Relaxed structures: NiI2

In NiI2, every Ni atom was replaced by Co or Zn. Each began in the structure of NiI2, and the atoms and the lattice relaxed within its symmetry.

CoI2 (R-3m), spin-polarized, relaxed in rev-vdW-DF2 (VASP):
{"group": "R-3m", "cell": {"a": 3.836, "c": 18.82}, "sites": [["Co", "3a", 0, 0, 0], ["I", "6c", 0, 0, 0.256]]}

ZnI2 (R-3m), relaxed in rev-vdW-DF2 (VASP):
{"group": "R-3m", "cell": {"a": 4.055, "c": 20.311}, "sites": [["I", "6c", 0, 0, 0.2529], ["Zn", "3a", 0, 0, 0]]}

ZnI2 (R-3m), held on the lattice of NiI2, relaxed in rev-vdW-DF2 (VASP):
{"group": "R-3m", "cell": {"a": 3.913, "c": 19.552}, "sites": [["I", "6c", 0, 0, 0.2489], ["Zn", "3a", 0, 0, 0]]}
